Sc2Bi2S3 (R-3m)

This crystal was modelled from Sc2Bi2Se3 (R-3m; itself made from Bi4Te3 by substitution) by replacing Se by S.

Method
PBE+D3(BJ): plane-wave DFT (VASP), gave the structure

Computing times, on virtual CPUs of a shared server
Method | k-points | One run
PBE+D3(BJ) (VASP) | 11×11×11 | 3 min on 8 CPUs
One run is the wall time to compute the 7-atom cell from scratch, at fixed geometry with those k-points, plus any analysis of its bands, orbitals and charges, which differs between methods.

A machine-learned potential finds that this structure, once disturbed, distorts and gains at least 32 meV per atom. The density of states is a broadened average over interpolated bands, and can be 20% or more from the value at the Fermi level itself. The formation energy's elemental references include the S8 molecule.

Structure
The crystal is trigonal, R-3m (No. 166, hexagonal axes), with a = 3.579 Å, c = 45.935 Å. Its sites are Sc 6c (0, 0, 0.1351); S 3a (0, 0, 0), 6c (0, 0, 0.4393); Bi 6c (0, 0, 0.2895).

Properties
Method | Formation energy (eV/atom) | Volume per atom (Å³) | Density of states at E_F (states/eV per atom)
PBE+D3(BJ) | −0.731 | 24.27 | 0.85

It has no band gap in PBE+D3(BJ), and the states at the Fermi level are mainly Sc d and Bi p.